Relaxed structures: MgCd3Zn2O6

In MgCd3Zn2O6, one Mg atom in 4 was replaced by In, Sb or La. All runs used one cell of 48 atoms, in which the atoms and the lattice relaxed.

MgCd3Zn2O6 (Pm), relaxed in r2SCAN:
{"group": "Pm", "cell": {"a": 5.856, "b": 3.374, "c": 8.447, "beta": 90.39}, "sites": [["Cd", "1a", 0.3338, 0, 0.679], ["Cd", "1a", 0.6746, 0, 0.3419], ["Cd", "1b", 0.1653, 0.5, 0.3261], ["Mg", "1a", 0.9938, 0, 0.9895], ["O", "1a", 0.3324, 0, 0.9369], ["O", "1a", 0.6891, 0, 0.601], ["O", "1a", 0.9949, 0, 0.2181], ["O", "1b", 0.139, 0.5, 0.5848], ["O", "1b", 0.5064, 0.5, 0.2302], ["O", "1b", 0.8323, 0.5, 0.914], ["Zn", "1b", 0.5058, 0.5, 0.9989], ["Zn", "1b", 0.8326, 0.5, 0.6796]]}

MgCd3Zn2O6 (Pm), relaxed in PBEsol:
{"group": "Pm", "cell": {"a": 5.847, "b": 3.369, "c": 8.421, "beta": 90.26}, "sites": [["Cd", "1a", 0.3349, 0, 0.6788], ["Cd", "1a", 0.6732, 0, 0.3415], ["Cd", "1b", 0.1647, 0.5, 0.327], ["Mg", "1a", 0.9935, 0, 0.9892], ["O", "1a", 0.3334, 0, 0.9367], ["O", "1a", 0.6897, 0, 0.6004], ["O", "1a", 0.995, 0, 0.2194], ["O", "1b", 0.1404, 0.5, 0.5855], ["O", "1b", 0.5056, 0.5, 0.2302], ["O", "1b", 0.8313, 0.5, 0.9138], ["Zn", "1b", 0.5056, 0.5, 0.9982], ["Zn", "1b", 0.8327, 0.5, 0.6792]]}

MgCd3Zn2O6 (Pm), relaxed in HSE06:
{"group": "Pm", "cell": {"a": 5.878, "b": 3.388, "c": 8.432, "beta": 90.22}, "sites": [["Cd", "1a", 0.3339, 0, 0.6783], ["Cd", "1a", 0.6733, 0, 0.3402], ["Cd", "1b", 0.1637, 0.5, 0.3253], ["Mg", "1a", 0.9944, 0, 0.9902], ["O", "1a", 0.3323, 0, 0.9361], ["O", "1a", 0.688, 0, 0.5999], ["O", "1a", 0.995, 0, 0.2199], ["O", "1b", 0.142, 0.5, 0.5849], ["O", "1b", 0.5051, 0.5, 0.2325], ["O", "1b", 0.8334, 0.5, 0.9148], ["Zn", "1b", 0.5053, 0.5, 0.9995], ["Zn", "1b", 0.8335, 0.5, 0.6786]]}

In substituting for Mg in MgCd3Zn2O6 (Pm), 1 in 4, relaxed in r2SCAN:
48
Lattice="-5.8879 6.7786 -0.0155 -5.8879 -6.7786 -0.0155 -5.8659 0 8.4617" pbc="T T T"
Zn -2.995 -1.703 -0.008
Zn -2.995 1.703 -0.008
Mg -5.916 -3.355 0.071
In -11.811 0 0.066
Mg -5.936 0 0.072
Mg -5.916 3.355 0.071
O -3.94 -3.401 0.526
O -9.753 0 0.537
O -3.943 0 0.523
O -3.94 3.401 0.526
O -6.912 -5.032 0.735
O -6.87 -1.693 0.703
O -6.87 1.693 0.703
O -6.912 5.032 0.735
Cd -9.787 -3.375 2.704
Zn -6.855 -1.696 2.696
Cd -3.902 0 2.717
Zn -6.855 1.696 2.696
Cd -9.787 3.375 2.704
Zn -6.876 -5.065 2.774
Cd -9.776 0 2.763
Zn -6.876 5.065 2.774
O -13.585 0 3.342
O -7.678 0 3.346
O -7.702 -3.372 3.373
O -7.702 3.372 3.373
O -10.944 -1.693 3.489
O -5.047 -1.701 3.467
O -10.944 1.693 3.489
O -5.047 1.701 3.467
Cd -7.836 0 5.527
Cd -10.761 -5.035 5.62
Cd -7.794 -3.382 5.575
Cd -13.688 0 5.553
Cd -7.794 3.382 5.575
Cd -10.761 5.035 5.62
Cd -10.799 -1.694 5.688
Cd -10.799 1.694 5.688
O -14.675 -1.695 6.491
O -8.78 -1.685 6.51
O -5.883 0 6.514
O -14.675 1.695 6.491
O -8.78 1.685 6.51
O -11.787 -3.403 6.602
O -11.794 0 6.597
O -11.787 3.403 6.602
Zn -14.625 -1.739 8.438
Zn -14.625 1.739 8.438

In substituting for Mg in MgCd3Zn2O6 (Pm), 1 in 4, relaxed in PBEsol:
48
Lattice="-5.8782 6.7696 -0.0102 -5.8782 -6.7696 -0.0102 -5.8637 0 8.4383" pbc="T T T"
Zn -8.746 -1.738 -0.011
Zn -2.987 -1.698 -0.001
Zn -8.746 1.738 -0.011
Zn -2.987 1.698 -0.001
Mg -5.905 -3.352 0.078
In -11.788 0 0.073
Mg -5.926 0 0.08
Mg -5.905 3.352 0.078
O -3.926 -3.394 0.53
O -9.73 0 0.546
O -3.931 0 0.527
O -3.926 3.394 0.53
O -6.906 -5.028 0.74
O -6.864 -1.692 0.709
O -6.864 1.692 0.709
O -6.906 5.028 0.74
Cd -9.77 -3.372 2.706
Zn -6.849 -1.694 2.697
Cd -3.894 0 2.714
Zn -6.849 1.694 2.697
Cd -9.77 3.372 2.706
Zn -6.867 -5.061 2.773
Cd -9.761 0 2.764
Zn -6.867 5.061 2.773
O -7.669 0 3.348
O -7.692 -3.37 3.372
O -13.566 0 3.35
O -7.692 3.37 3.372
O -10.923 -1.692 3.482
O -5.037 -1.698 3.456
O -10.923 1.692 3.482
O -5.037 1.698 3.456
Cd -7.837 0 5.519
Cd -10.75 -5.027 5.607
Cd -7.792 -3.38 5.564
Cd -13.674 0 5.55
Cd -7.792 3.38 5.564
Cd -10.75 5.027 5.607
Cd -10.788 -1.692 5.672
Cd -10.788 1.692 5.672
O -14.66 -1.692 6.481
O -8.775 -1.685 6.493
O -5.879 0 6.483
O -14.66 1.692 6.481
O -8.775 1.685 6.493
O -11.773 -3.398 6.578
O -11.778 0 6.575
O -11.773 3.398 6.578

In substituting for Mg in MgCd3Zn2O6 (Pm), 1 in 4, relaxed in HSE06:
48
Lattice="-5.9123 6.8005 -0.0062 -5.9123 -6.8005 -0.0062 -5.9036 0 8.4623" pbc="T T T"
Mg -5.934 -3.366 0.071
In -11.853 0 0.083
Mg -5.957 0 0.076
Mg -5.934 3.366 0.071
O -3.956 -3.408 0.538
O -3.962 0 0.537
O -3.956 3.408 0.538
O -9.806 0 0.557
O -6.926 -5.059 0.735
O -6.894 -1.701 0.707
O -6.894 1.701 0.707
O -6.926 5.059 0.735
Cd -9.835 -3.384 2.723
Zn -6.885 -1.703 2.713
Cd -3.928 0 2.727
Zn -6.885 1.703 2.713
Cd -9.835 3.384 2.723
Zn -6.905 -5.085 2.789
Cd -9.819 0 2.784
Zn -6.905 5.085 2.789
O -7.749 -3.388 3.389
O -13.66 0 3.373
O -7.721 0 3.365
O -7.749 3.388 3.389
O -10.983 -1.697 3.5
O -5.058 -1.707 3.474
O -10.983 1.697 3.5
O -5.058 1.707 3.474
Cd -7.878 0 5.547
Cd -10.825 -5.052 5.639
Cd -7.84 -3.391 5.592
Cd -13.758 0 5.585
Cd -7.84 3.391 5.592
Cd -10.825 5.052 5.639
Cd -10.858 -1.696 5.701
Cd -10.858 1.696 5.701
O -14.752 -1.703 6.49
O -8.834 -1.691 6.5
O -5.917 0 6.516
O -14.752 1.703 6.49
O -8.834 1.691 6.5
O -11.844 -3.41 6.598
O -11.853 0 6.598
O -11.844 3.41 6.598
Zn -14.701 -1.746 8.447
Zn -14.701 1.746 8.447
Zn -8.914 -1.706 8.452
Zn -8.914 1.706 8.452

Sb substituting for Mg in MgCd3Zn2O6 (Pm), 1 in 4, relaxed in r2SCAN:
48
Lattice="-5.9346 6.7937 -0.0033 -5.9346 -6.7937 -0.0033 -5.9298 0 8.4039" pbc="T T T"
Mg -5.964 -3.341 0.048
Mg -5.964 3.341 0.048
Mg -5.974 0 0.066
Sb -11.852 0 0.418
O -3.991 -3.427 0.509
O -9.632 0 0.501
O -3.984 0 0.514
O -3.991 3.427 0.509
O -7.05 -4.973 0.657
O -6.884 -1.694 0.711
O -6.884 1.694 0.711
O -7.05 4.973 0.657
Zn -6.952 -5.065 2.742
Cd -9.891 -3.419 2.707
Zn -6.906 -1.69 2.703
Cd -3.958 0 2.714
Zn -6.906 1.69 2.703
Cd -9.891 3.419 2.707
Zn -6.952 5.065 2.742
Cd -9.804 0 2.758
O -7.782 -3.377 3.317
O -13.71 0 3.301
O -7.782 3.377 3.317
O -11.042 -1.695 3.414
O -7.721 0 3.401
O -11.042 1.695 3.414
O -5.107 -1.687 3.515
O -5.107 1.687 3.515
Cd -7.879 -3.383 5.513
Cd -13.813 0 5.517
Cd -7.879 3.383 5.513
Cd -10.912 -1.693 5.608
Cd -7.84 0 5.593
Cd -10.912 1.693 5.608
Cd -10.88 -5.1 5.687
Cd -10.88 5.1 5.687
O -14.797 -1.709 6.437
O -8.891 -1.688 6.423
O -14.797 1.709 6.437
O -8.891 1.688 6.423
O -11.901 -3.401 6.524
O -11.904 0 6.532
O -11.901 3.401 6.524
O -5.952 0 6.863
Zn -14.702 -1.761 8.388
Zn -8.993 -1.722 8.367
Zn -8.993 1.722 8.367
Zn -14.702 1.761 8.388

Sb substituting for Mg in MgCd3Zn2O6 (Pm), 1 in 4, relaxed in PBEsol:
48
Lattice="-5.9217 6.7892 -0.0012 -5.9217 -6.7892 -0.0012 -5.92 0 8.3771" pbc="T T T"
Mg -5.948 -3.337 0.055
Mg -5.963 0 0.071
Mg -5.948 3.337 0.055
Sb -11.825 0 0.407
O -3.973 -3.423 0.512
O -9.616 0 0.514
O -3.97 0 0.514
O -3.973 3.423 0.512
O -7.038 -4.965 0.666
O -6.877 -1.691 0.714
O -6.877 1.691 0.714
O -7.038 4.965 0.666
Zn -6.939 -5.061 2.736
Cd -9.865 -3.417 2.706
Zn -6.894 -1.69 2.701
Cd -3.945 0 2.706
Zn -6.894 1.69 2.701
Cd -9.865 3.417 2.706
Zn -6.939 5.061 2.736
Cd -9.782 0 2.759
O -7.765 -3.375 3.317
O -13.678 0 3.297
O -7.765 3.375 3.317
O -11.013 -1.692 3.399
O -7.705 0 3.396
O -11.013 1.692 3.399
O -5.09 -1.685 3.497
O -5.09 1.685 3.497
Cd -7.869 -3.385 5.504
Cd -13.788 0 5.503
Cd -7.869 3.385 5.504
Cd -10.891 -1.692 5.586
Cd -7.84 0 5.577
Cd -10.891 1.692 5.586
Cd -10.858 -5.091 5.662
Cd -10.858 5.091 5.662
O -14.771 -1.702 6.421
O -8.877 -1.691 6.403
O -14.771 1.702 6.421
O -8.877 1.691 6.403
O -11.875 -3.397 6.496
O -11.878 0 6.503
O -11.875 3.397 6.496
O -5.941 0 6.801
Zn -8.974 -1.719 8.348
Zn -8.974 1.719 8.348
Zn -14.678 -1.761 8.372
Zn -14.678 1.761 8.372

Sb substituting for Mg in MgCd3Zn2O6 (Pm), 1 in 4, relaxed in HSE06:
48
Lattice="-5.9541 6.8167 0.0004 -5.9541 -6.8167 0.0004 -5.9545 0 8.4027" pbc="T T T"
Mg -5.979 -3.353 0.046
Mg -5.979 3.353 0.046
Mg -5.991 0 0.067
Sb -11.897 0 0.416
O -4.004 -3.434 0.517
O -9.678 0 0.509
O -4 0 0.524
O -4.004 3.434 0.517
O -7.061 -5.002 0.651
O -6.904 -1.702 0.71
O -6.904 1.702 0.71
O -7.061 5.002 0.651
Cd -9.925 -3.43 2.715
Zn -6.929 -1.697 2.715
Cd -3.971 0 2.723
Zn -6.929 1.697 2.715
Cd -9.925 3.43 2.715
Zn -6.967 -5.085 2.754
Cd -9.851 0 2.759
Zn -6.967 5.085 2.754
O -7.817 -3.393 3.331
O -13.761 0 3.318
O -7.817 3.393 3.331
O -11.064 -1.703 3.425
O -7.77 0 3.41
O -11.064 1.703 3.425
O -5.114 -1.694 3.512
O -5.114 1.694 3.512
Cd -7.907 -3.392 5.528
Cd -13.867 0 5.537
Cd -7.907 3.392 5.528
Cd -10.958 -1.699 5.62
Cd -7.882 0 5.601
Cd -10.958 1.699 5.62
Cd -10.917 -5.114 5.691
Cd -10.917 5.114 5.691
O -14.852 -1.718 6.428
O -8.93 -1.694 6.409
O -14.852 1.718 6.428
O -8.93 1.694 6.409
O -11.939 -3.416 6.516
O -11.946 0 6.526
O -11.939 3.416 6.516
O -5.98 0 6.857
Zn -14.76 -1.761 8.388
Zn -9.028 -1.726 8.362
Zn -9.028 1.726 8.362
Zn -14.76 1.761 8.388

La substituting for Mg in MgCd3Zn2O6 (Pm), 1 in 4, relaxed in r2SCAN:
48
Lattice="-5.9044 6.8433 -0.0234 -5.9044 -6.8433 -0.0234 -5.871 0 8.4492" pbc="T T T"
Zn -3.055 -1.788 0.015
Zn -8.74 -1.727 -0.03
Zn -8.74 1.727 -0.03
Zn -3.055 1.788 0.015
Mg -5.958 -3.335 0.07
Mg -5.923 0 0.05
La -0.082 0 0.116
Mg -5.958 3.335 0.07
O -3.987 -3.5 0.512
O -3.927 0 0.501
O -3.987 3.5 0.512
O -9.631 0 0.577
O -6.857 -1.674 0.693
O -6.857 1.674 0.693
O -7.055 -4.894 0.776
O -7.055 4.894 0.776
Cd -9.793 -3.367 2.682
Zn -6.849 -1.7 2.688
Cd -3.889 0 2.698
Zn -6.849 1.7 2.688
Cd -9.793 3.367 2.682
Zn -6.929 -5.045 2.794
Cd -9.766 0 2.799
Zn -6.929 5.045 2.794
O -13.586 0 3.274
O -7.662 0 3.34
O -7.725 -3.348 3.411
O -5.016 -1.736 3.403
O -5.016 1.736 3.403
O -7.725 3.348 3.411
O -10.99 -1.697 3.453
O -10.99 1.697 3.453
Cd -10.756 -5.053 5.545
Cd -13.713 0 5.504
Cd -7.89 0 5.506
Cd -10.756 5.053 5.545
Cd -7.819 -3.401 5.612
Cd -7.819 3.401 5.612
Cd -10.833 -1.716 5.664
Cd -10.833 1.716 5.664
O -5.867 0 6.346
O -14.7 -1.696 6.462
O -8.812 -1.691 6.515
O -14.7 1.696 6.462
O -8.812 1.691 6.515
O -11.796 -3.453 6.582
O -11.816 0 6.556
O -11.796 3.453 6.582

La substituting for Mg in MgCd3Zn2O6 (Pm), 1 in 4, relaxed in PBEsol:
48
Lattice="-5.8922 6.8308 -0.0186 -5.8922 -6.8308 -0.0186 -5.8657 0 8.4256" pbc="T T T"
Zn -3.041 -1.78 0.021
Zn -8.727 -1.725 -0.018
Zn -8.727 1.725 -0.018
Zn -3.041 1.78 0.021
Mg -5.943 -3.33 0.077
Mg -5.912 0 0.059
La -0.078 0 0.109
Mg -5.943 3.33 0.077
O -3.969 -3.488 0.516
O -3.913 0 0.506
O -3.969 3.488 0.516
O -9.619 0 0.58
O -6.852 -1.672 0.7
O -6.852 1.672 0.7
O -7.033 -4.9 0.775
O -7.033 4.9 0.775
Cd -9.775 -3.366 2.685
Zn -6.844 -1.698 2.689
Cd -3.881 0 2.697
Zn -6.844 1.698 2.689
Cd -9.775 3.366 2.685
Zn -6.915 -5.042 2.788
Cd -9.752 0 2.795
Zn -6.915 5.042 2.788
O -13.563 0 3.285
O -7.656 0 3.34
O -7.712 -3.349 3.406
O -10.963 -1.696 3.449
O -5.009 -1.729 3.395
O -10.963 1.696 3.449
O -5.009 1.729 3.395
O -7.712 3.349 3.406
Cd -10.741 -5.046 5.534
Cd -13.692 0 5.501
Cd -7.882 0 5.499
Cd -10.741 5.046 5.534
Cd -7.812 -3.399 5.598
Cd -10.815 -1.713 5.65
Cd -10.815 1.713 5.65
Cd -7.812 3.399 5.598
O -5.862 0 6.325
O -14.678 -1.693 6.451
O -8.8 -1.691 6.497
O -11.793 0 6.535
O -14.678 1.693 6.451
O -8.8 1.691 6.497
O -11.776 -3.446 6.558
O -11.776 3.446 6.558

La substituting for Mg in MgCd3Zn2O6 (Pm), 1 in 4, relaxed in HSE06:
48
Lattice="-5.931 6.8582 -0.0111 -5.931 -6.8582 -0.0111 -5.9151 0 8.4605" pbc="T T T"
Zn -3.065 -1.788 0.011
Zn -8.781 -1.734 -0.016
Zn -8.781 1.734 -0.016
Zn -3.065 1.788 0.011
Mg -5.978 -3.343 0.073
La -11.934 0 0.092
Mg -5.949 0 0.059
Mg -5.978 3.343 0.073
O -4.003 -3.498 0.528
O -3.951 0 0.518
O -4.003 3.498 0.528
O -9.687 0 0.599
O -6.886 -1.682 0.702
O -6.886 1.682 0.702
O -7.067 -4.92 0.777
O -7.067 4.92 0.777
Cd -9.852 -3.382 2.71
Zn -6.886 -1.705 2.71
Cd -3.918 0 2.711
Zn -6.886 1.705 2.71
Cd -9.852 3.382 2.71
Zn -6.961 -5.06 2.813
Cd -9.818 0 2.823
Zn -6.961 5.06 2.813
O -13.672 0 3.322
O -7.779 -3.362 3.429
O -5.039 -1.735 3.422
O -7.718 0 3.365
O -5.039 1.735 3.422
O -7.779 3.362 3.429
O -11.032 -1.701 3.474
O -11.032 1.701 3.474
Cd -7.932 0 5.533
Cd -10.826 -5.068 5.578
Cd -7.866 -3.41 5.632
Cd -13.791 0 5.553
Cd -7.866 3.41 5.632
Cd -10.826 5.068 5.578
Cd -10.895 -1.714 5.689
Cd -10.895 1.714 5.689
O -5.908 0 6.36
O -14.786 -1.705 6.477
O -8.866 -1.697 6.513
O -14.786 1.705 6.477
O -8.866 1.697 6.513
O -11.861 -3.454 6.591
O -11.881 0 6.572
O -11.861 3.454 6.591
